Crystal record: Sn2Pb4S3Se2Te (Cm)

This crystal was modelled from Pb6S3Se2Te (C2/m; itself made from Pb2SSe by substitution) by replacing 33.3% of the Pb by Sn in an ordered pattern.

How was it computed?
VASP relaxed the cell in PBEsol, with PBE PAW potentials (S, Se, Sn_d, Te, Pb_d), a 450 eV cutoff, Gaussian smearing of 0.02 eV. That geometry also served for the hybrid HSE06@PBE (GPAW). A copy was also relaxed with the machine-learned potential PET-MAD-S 1.6.

Computing times, on virtual CPUs of a shared server
Method | k-points | One run
PBEsol (VASP) | 6×6×2 | not given
GLLB-SC (GPAW) | 6×6×2 | 5.6 min on 2 CPUs
HSE06@PBE (GPAW) | 3×3×1 | 1.8 min on 4 CPUs
PET-MAD-S 1.6 | n/a | under 1 s on 1 CPU
One run is the wall time to compute the 12-atom cell from scratch, at fixed geometry with those k-points, plus any analysis of its bands, orbitals and charges, which differs between methods.

Spin-orbit coupling is left out of the properties listed below, though the crystal holds Pb and Te. The formation energy's elemental references include the S8 molecule.

Where are the atoms?
The crystal is monoclinic (Cm). Its primitive cell in fractional coordinates:
a, b, c = 7.319, 7.319, 12.154 Å; α, β, γ = 113.75°, 113.75°, 33.71°
S 0.3356 0.3356 0.169
S 0.0032 0.0032 0.4987
S 0.6587 0.6587 0.8104
Se 0.6698 0.6698 0.3247
Se 0.3251 0.3251 0.6619
Te 0.0037 0.0037 0.9986
Pb 0.9983 0.9983 0.261
Pb 0.3412 0.3412 0.4236
Pb 0.3194 0.3194 0.9195
Pb 0.9993 0.9993 0.7408
Sn 0.6833 0.6833 0.1014
Sn 0.6625 0.6625 0.5906

What does the calculation predict?
Method | Band gap (eV) | Formation energy (eV/atom) | Volume per atom (Å³) | Bulk modulus (GPa)
PBEsol | 0.25 | −0.469 | 27.32 | n/a
HSE06@PBE | 0.38 | n/a | n/a | n/a
PET-MAD-S 1.6 | n/a | −0.570 | 28.93 | 35

The PBEsol gap is so narrow that the bands may be crossed or inverted.

What is known of its stability?
At 0 K, PET-MAD-S 1.6 finds a vibration that is very soft or unstable.